Relaxed structures: Sr2HfSnO6

In Sr2HfSnO6, a fraction x of the Hf atoms was replaced by Zr. Every composition used one cell of 20 atoms with 2 of these sites, and the atoms and the lattice relaxed.

Sr2ZrSnO6 (P4/m), relaxed in PBEsol (VASP):
{"group": "P4/m", "cell": {"a": 5.71, "c": 4.157}, "sites": [["O", "1a", 0, 0, 0], ["O", "1c", 0.5, 0.5, 0], ["O", "4k", 0.1963, 0.3011, 0.5], ["Sn", "1b", 0, 0, 0.5], ["Sr", "2e", 0, 0.5, 0], ["Zr", "1d", 0.5, 0.5, 0.5]]}
